Computed properties of Th2P2SeS (P4mm)

This crystal was derived from ThPS (P4/nmm) by making a 1 + 1 superlattice of S and Se (100) planes (on the ordered crystal's own axes).

How was it computed?
Our DFT code relaxed the cell in r2SCAN, with our DFT code's soft PAW datasets, plane waves to 500 eV, Gaussian smearing of 0.1 eV. A copy was also relaxed with PBEsol (our DFT code) and the machine-learned potential MACE-MPA-0.

Computing times, on virtual CPUs of a shared Intel Xeon (Granite Rapids) server
Method | k-points | One run
r2SCAN (our DFT code) | 10×10×5 | 2.1 min on 1 CPU
r2SCAN (VASP) | 10×10×5 | not given
PBEsol (our DFT code) | 10×10×5 | 78 s on 1 CPU
revTPSS (VASP) | 10×10×5 | not given
MACE-MPA-0 | n/a | under 1 s on 1 CPU
One run is the wall time to compute the 6-atom cell from scratch, at fixed geometry with those k-points, plus any analysis of its bands, orbitals and charges, which differs between methods.

A machine-learned potential finds that this structure, once disturbed, distorts and gains at least 21 meV per atom. The formation energy's elemental references include orthorhombic P and the S8 molecule. The density of states is a broadened average over interpolated bands, and can be 20% or more from the value at the Fermi level itself.

What does the calculation predict?
Method | Formation energy (eV/atom) | Volume per atom (Å³) | Density of states within 0.4 eV of E_F (states/eV per atom)
r2SCAN | −1.698 | 22.57 | 0.28
PBEsol | −1.549 | 21.58 | 0.33
MACE-MPA-0 | −1.487 | 22.14 | n/a

It has no band gap in r2SCAN, and the states at the Fermi level are mainly Th f, P p and Th d.

What is known of its stability?
At 0 K, MACE-MPA-0 finds it unstable, with imaginary vibration at the zone centre (down to 92i cm⁻¹).

Where are the atoms?
The crystal is tetragonal, P4mm (No. 99), with a = 4.030 Å, c = 8.340 Å. Its sites are P 2c (0, 1/2, 0.001); Se 1a (0, 0, 0.629); S 1b (1/2, 1/2, 0.366); Th 1a (0, 0, 0.259), 1b (1/2, 1/2, 0.744).